Relaxed structures: Ti3Co2NiSi3

Films of Ti3Co2NiSi3 with (110) faces were cut to different thicknesses. Each has the bulk's composition, and bare surfaces. Indices refer to the conventional cell of the ordered crystal (Amm2). On the hexagonal axes of the simpler crystal in which Co and Ni aren't told apart, (110) is of the type {10-12}. The in-plane lattice was held at the bulk's, and all atoms relaxed.

Ti3Co2NiSi3 (Amm2), relaxed in PBE:
{"group": "Amm2", "cell": {"a": 3.703, "b": 10.442, "c": 6.075}, "sites": [["Co", "4d", 0, 0.1223, 0.876], ["Ni", "2a", 0, 0, 0.2422], ["Si", "2b", 0.5, 0, 0.9982], ["Si", "4d", 0, 0.1671, 0.5007], ["Ti", "2b", 0.5, 0, 0.5745], ["Ti", "4e", 0.5, 0.2166, 0.2158]]}

The (110) surface of Ti3Co2NiSi3 (Amm2), 3.5 Å film, relaxed in PBE:
18
Lattice="6.0745 0 0 0 11.0789 0 0 0 16.2567" pbc="T T F"
Si 2.474 7.379 6.838
Ti 5.041 7.73 6.77
Ti 2.7 10.045 6.831
Si 0.502 3.734 7.126
Si 5.306 10.183 7.462
Ni 0.583 6.058 7.562
Co 4.326 3.776 7.885
Ti 2.418 2.105 8.046
Co 0.947 8.614 7.956
Ti 5.455 1.578 8.21
Co 3.985 6.148 8.301
Co 1.289 10.986 8.372
Ni 3.62 8.704 8.695
Si 2.269 4.579 8.795
Si 3.539 11.027 9.13
Ti 5.737 4.717 9.425
Si 5.512 7.383 9.419
Ti 2.004 7.032 9.486

The (110) surface of Ti3Co2NiSi3 (Amm2), 5.2 Å film, relaxed in PBE:
27
Lattice="6.0745 0 0 0 11.0789 0 0 0 18.0018" pbc="T T F"
Si 5.991 3.059 6.722
Ti 5.088 8.585 6.841
Co 3.8 3.456 7.106
Ni 1.542 4.614 7.347
Si 0.099 6.403 7.347
Si 0.138 10.959 7.424
Co 3.824 5.988 7.586
Ti 2.669 10.554 7.672
Si 2.808 8.043 7.808
Co 0.69 8.684 8.298
Ti 1.617 2.082 8.401
Ti 4.585 1.658 8.484
Si 3.034 4.302 9.001
Ti 5.667 4.302 9.001
Ni 4.567 9.841 9.001
Ti 4.585 6.946 9.518
Ti 1.617 6.522 9.601
Co 0.69 10.998 9.704
Si 2.808 0.561 10.194
Ti 2.669 9.128 10.329
Co 3.824 2.616 10.416
Si 0.138 8.723 10.578
Si 0.099 2.201 10.655
Ni 1.542 3.99 10.654
Co 3.8 5.148 10.896
Ti 5.088 0.019 11.161
Si 5.991 5.545 11.28

The (110) surface of Ti3Co2NiSi3 (Amm2), 7.0 Å film, relaxed in PBE:
36
Lattice="6.0745 0 0 0 11.0789 0 0 0 19.7469" pbc="T T F"
Si 6.039 3.52 6.605
Ti 5.047 8.474 6.957
Co 3.848 3.701 7.06
Si 0.015 10.886 7.127
Ti 2.511 10.431 7.411
Ni 1.64 4.749 7.519
Si 0.165 6.436 7.694
Ti 4.578 1.798 7.979
Co 3.904 6.023 7.97
Ti 1.599 2.097 8.055
Si 2.819 8.024 8.112
Co 0.661 8.668 8.478
Ni 4.554 9.925 8.873
Si 3.035 4.157 9.154
Ti 5.684 4.304 9.155
Co 0.797 11.057 9.328
Si 3.021 0.504 9.61
Ti 4.754 7.119 9.846
Ti 1.717 6.405 9.901
Si 6.059 1.941 10.137
Co 3.834 2.467 10.419
Ti 2.647 9.221 10.592
Si 6.072 9.367 10.593
Ni 1.517 3.6 10.874
Co 3.698 4.856 11.268
Si 5.856 5.5 11.635
Ti 4.636 0.348 11.692
Ti 1.541 0.647 11.768
Co 0.867 7.501 11.777
Si 3.203 7.088 12.053
Ni 4.677 8.775 12.228
Ti 5.548 3.093 12.335
Si 3.052 2.638 12.62
Co 0.81 9.823 12.687
Ti 2.01 5.05 12.79
Si 3.002 10.004 13.142
